Crystal record: NbAuIn2 (P4/mmm)

NbAuIn2 was derived from NbCuIn2 (P4/mmm) by replacing Cu by Au.

How was it computed?
Structure relaxed by r2SCAN in our DFT code. Relaxed separately: the hybrid HSE06 (our DFT code).

Computing times, on virtual CPUs of a shared AMD EPYC server
Method | k-points | One run
r2SCAN (our DFT code) | 9×9×9 | 29 s on 1 CPU
OFR2 (VASP) | 9×9×9 | not given
r2SCAN+SOC (our DFT code) | 9×9×9 | 44 s on 1 CPU
HSE06 (our DFT code) | 7×7×7 | 40 s on 2 CPUs
One run is the wall time to compute the 4-atom cell from scratch, at fixed geometry with those k-points, plus any analysis of its bands, orbitals and charges, which differs between methods.

The plasma energy is the unscreened one, from the bands' slopes on the Fermi surface, which was sampled on a fine grid of its own, and not on the k-mesh. It is not the plasmon's energy, which is shifted by transitions between bands. Among metals that have been measured, Drude fits to optical data mostly come within 10% of such values for simple and noble metals. They are up to about 40% lower for transition metals and their compounds, and lower still for strongly correlated ones. The mean over directions is a root mean square. Spin-orbit coupling can matter with Au: in tests on metals with 5d elements, it lowered the plasma energy by 5% typically and 17% at most. The resistivity is only the part that phonons cause in a perfect, ordered crystal, by the Boltzmann equation with harmonic phonons and no thermal expansion. In tests, half of 74 compounds measured 1.1 to 2 times r2SCAN's value, or 1.2 to 2.1 times PBEsol's, in part from their defects. A quarter measured more, carbides often several times as much, and a few about a third less than was computed. Spin-orbit coupling is left out, and can matter with Au: in tests with Ta, W, Re, Ir and Pt, leaving it out put the resistivity 4 to 36% low. The mean over directions is the inverse of the mean conductivity, and is near a polycrystal's value. HSE06 tends to make a metal's bands too wide and its moments too large, so a GGA is often nearer to measurement.

Where are the atoms?
Tetragonal, P4/mmm (No. 123), with a = 4.368 Å, c = 4.045 Å
Au 1c (1/2, 1/2, 0)
Nb 1a (0, 0, 0)
In 2e (0, 1/2, 1/2)

What is known of its stability?
At 0 K, r2SCAN finds no imaginary vibration in a supercell of 108 atoms.

What does the calculation predict?
Property | r2SCAN | HSE06
Formation energy (eV/atom) | −0.138 | −0.135
Volume per atom (Å³) | 19.29 | 19.21
Resistivity from phonons at 300 K (mean over directions), in μΩ cm | 12.9 | n/a
Drude plasma energy (mean over directions), in eV | 4.18 | n/a

It has no band gap in r2SCAN, and the states at the Fermi level are mainly Nb d. It has none in HSE06 either.